Relaxed structures: RbO3Cl

Films of RbO3Cl with (11-20) faces were cut to different thicknesses. Each has the bulk's composition, and bare surfaces. Indices refer to the conventional cell of the ordered crystal (R3m). The in-plane lattice was held at the bulk's, and all atoms relaxed.

RbO3Cl (R3m), relaxed in PBE (GPAW):
{"group": "R3m", "cell": {"a": 6.062, "c": 9.345}, "sites": [["Cl", "3a", 0, 0, 0.4613], ["O", "9b", 0.0649, 0.5324, 0.0672], ["Rb", "3a", 0, 0, 0.973]]}

The (11-20) surface of RbO3Cl (R3m), 6.1 Å film, relaxed in PBE (GPAW):
10
Lattice="7.1451 -0.0489 0 -0.9698 4.5837 0 0 0 18.4595" pbc="T T F"
O 4.803 2.66 6.822
Cl 6.151 2.424 7.468
O -0.316 3.814 7.656
Rb 2.644 4.491 7.914
O 5.861 1.876 8.862
O 2.289 1.901 9.598
Rb -0.928 4.515 10.545
O 3.257 3.79 10.804
Cl 2.579 2.449 10.992
O 1.23 2.685 11.638

The (11-20) surface of RbO3Cl (R3m), 9.1 Å film, relaxed in PBE (GPAW):
15
Lattice="7.1451 -0.0489 0 -0.9698 4.5837 0 0 0 21.4934" pbc="T T F"
O 4.715 2.694 6.847
Cl 6.051 2.489 7.539
O -0.431 3.889 7.7
Rb 2.538 4.513 7.821
O 5.727 1.98 8.937
O 2.166 1.969 9.527
Rb 7.117 0.031 10.747
Cl 3.004 2.314 10.747
O 3.174 3.825 10.747
O 2.166 1.969 11.966
O 5.727 1.98 12.557
Rb 2.538 4.513 13.673
O -0.431 3.889 13.794
Cl 6.051 2.489 13.955
O 4.715 2.694 14.646

The (11-20) surface of RbO3Cl (R3m), 12.1 Å film, relaxed in PBE (GPAW):
20
Lattice="7.1451 -0.0489 0 -0.9698 4.5837 0 0 0 24.5273" pbc="T T F"
O 4.647 2.73 6.839
Cl 5.991 2.51 7.507
O -0.481 3.905 7.673
Rb 2.478 4.548 7.844
O 5.687 1.988 8.905
O 2.102 2.012 9.554
Rb 7.082 0.02 10.679
Cl 2.943 2.359 10.775
O 3.135 3.866 10.756
O 2.101 2.035 11.994
O 5.674 2.01 12.534
Rb 3.509 0.044 13.849
Cl 6.516 2.335 13.752
O -0.437 3.891 13.772
O 5.675 1.987 14.974
O 2.114 2.012 15.622
Rb 6.05 4.523 16.683
O 3.092 3.881 16.854
Cl 2.419 2.535 17.02
O 1.074 2.754 17.688
